Relaxed structures: TiSSe

In TiSSe, a fraction x of the Se atoms was replaced by Te. Every composition used one cell of 12 atoms with 4 of these sites, and the atoms and the lattice relaxed.

Ti2S2TeSe (Pm), relaxed in PBE+D3(BJ):
{"group": "Pm", "cell": {"a": 6.002, "b": 3.441, "c": 6.004, "beta": 90.06}, "sites": [["S", "1a", 0.2502, 0, 0.8342], ["S", "1b", 0.2401, 0.5, 0.3313], ["Se", "1b", 0.7506, 0.5, 0.6656], ["Te", "1a", 0.7089, 0, 0.1686], ["Ti", "1a", 0.0239, 0, 0.5074], ["Ti", "1b", 0.0262, 0.5, 0.9929]]}

TiSTe (P3m1), relaxed in PBE+D3(BJ):
{"group": "P3m1", "cell": {"a": 3.515, "c": 6.107}, "sites": [["S", "1c", "2/3", "1/3", 0.7581], ["Te", "1b", "1/3", "2/3", 0.2763], ["Ti", "1a", 0, 0, 0.9657]]}
